Fe2Ir5Ni2Si (P4/mmm)

Fe2Ir5Ni2Si was derived from Fe2Pt5Ni2Si (P4/mmm; itself made from Pt5Ni4Ge by substitution) by replacing Pt by Ir.

We optimised the atoms and lattice with plane-wave PBEsol in Quantum ESPRESSO, keeping the symmetry. We then ran r2SCAN (VASP) on the result. For comparison we relaxed it with the machine-learned potential PET-OMat-S and OFR2 (VASP).

Computing times, on virtual CPUs of a shared AMD EPYC server
Method | k-points | One run
PBEsol (Quantum ESPRESSO) | 12×12×2 | 5 min on 8 CPUs
r2SCAN (VASP) | 12×12×2 | not given
OFR2 (VASP) | 12×12×2 | not given
PET-OMat-S | n/a | under 1 s on 1 CPU
PBEsol+DMFT (w2dynamics) | 14×14×2 | not given
One run is the wall time to compute the 10-atom cell from scratch, at fixed geometry with those k-points, plus any analysis of its bands, orbitals and charges, which differs between methods. DMFT's k-points and times are for primitive cells, which can have fewer atoms, and one run covers its bands and all the iterations of its loop.

The properties listed below are for a state with no moment on Fe or Ni. OFR2 is an orbital-free form of r2SCAN, made for metals, which takes the density's Laplacian in place of the kinetic energy density. The density of states is a broadened average over interpolated bands, and can be 20% or more from the value at the Fermi level itself.

The crystal is tetragonal, P4/mmm (No. 123), with a = 2.674 Å, c = 17.276 Å. Its sites are Si 1a (0, 0, 0); Fe 2g (0, 0, 0.2007); Ni 2g (0, 0, 0.4003); Ir 2h (1/2, 1/2, 0.0940), 2h (1/2, 1/2, 0.2956), 1d (1/2, 1/2, 1/2).

At 0 K, PET-OMat-S finds no imaginary vibration in a supercell of 40 atoms.

Formation energy (eV/atom): PBEsol gives −0.063, PET-OMat-S gives −0.094, OFR2 gives −0.015
Volume per atom (Å³): PBEsol gives 12.35, PET-OMat-S gives 13.05, OFR2 gives 12.41
Bulk modulus (GPa): PET-OMat-S gives 212
Density of states at E_F (states/eV per atom): PBEsol gives 1.16, r2SCAN gives 1.06, OFR2 gives 1.14

It has no band gap in PBEsol, and the states at the Fermi level are mainly Fe d, Ir d and Ni d. Dynamical mean-field theory (PBEsol+DMFT in w2dynamics; U = 6.6 eV and J = 0.82 eV on Fe d; U = 8.5 eV and J = 0.93 eV on Ni d) describes the paramagnet at 600 K. Such results depend on U and J. The paramagnet is a metal whose quasiparticles are damped, so its mass enhancement is rough. It has a mass enhancement of 1.9 and unscreened d moments of up to 1.2 μB.